Computed properties of In5CPN3 (Cm)

This crystal was derived from Sc5CN4 (I4/m) by replacing Sc by In, then replacing 25% of the N by P in an ordered pattern.

Method
Structure relaxed by PBEsol in the program VASP.

Computing times, on virtual CPUs of a shared Intel Xeon server
Method | k-points | One run
PBEsol (VASP) | 8×8×8 | 2.7 min on 6 CPUs
One run is the wall time to compute the 10-atom cell from scratch, at fixed geometry with those k-points, plus any analysis of its bands, orbitals and charges, which differs between methods.

The cell's proportions changed by 23% as it relaxed. A machine-learned potential finds that this structure, once disturbed, distorts and gains at least 167 meV per atom. The formation energy's elemental references include diamond-cubic C and orthorhombic P. Optical values are for the mean permittivity over polarisations, from direct transitions, broadened by 0.1 eV or more, and lack excitons, local fields and phonons. They have a k-mesh of their own (12×12×12), which can leave them a few per cent off. Free electrons have Gaussian fillings of 0.2 eV here, and an assumed damping of 0.1 eV. In tests on known metals, the reflectance of orange or red light was typically 5 points off, but up to 30 in coloured ones such as copper and gold. In tests on known crystals, the index and extinction at 193 nm were typically 0.1 off, and at times 0.6. The density of states is a broadened average over interpolated bands, and can be 20% or more from the value at the Fermi level itself.

Structure
The crystal is monoclinic (Cm). Its primitive cell in POSCAR format:
In5CPN3
1.0
0.5102 -2.2948 -5.4097
1.3677 -1.912 5.4097
-6.5354 -0.3948 -0.4695
C P N In
1 1 3 5
Direct
0.5159 0.5095 0.0255
0.1517 0.7197 0.8714
0.9416 0.3181 0.2597
0.3281 0.104 0.4321
0.7102 0.8938 0.604
0.9345 0.015 0.9495
0.1827 0.3666 0.5493
0.7624 0.5663 0.3287
0.5496 0.1953 0.7449
0.4231 0.8118 0.2349

Properties
Property | PBEsol
Formation energy (eV/atom) | 0.485
Volume per atom (Å³) | 15.17
Reflectance at 589 nm (%) | 35.5
Refractive index at 589 nm | 3.28
Extinction coefficient at 193 nm | 2.05
Density of states within 0.4 eV of E_F (states/eV per atom) | 0.31

It has no band gap in PBEsol. The machine-learned potential PET-OMAD-S has no result, as its cell changes shape by over a third as it relaxes.

Stability
In PBEsol it is unstable against its elements.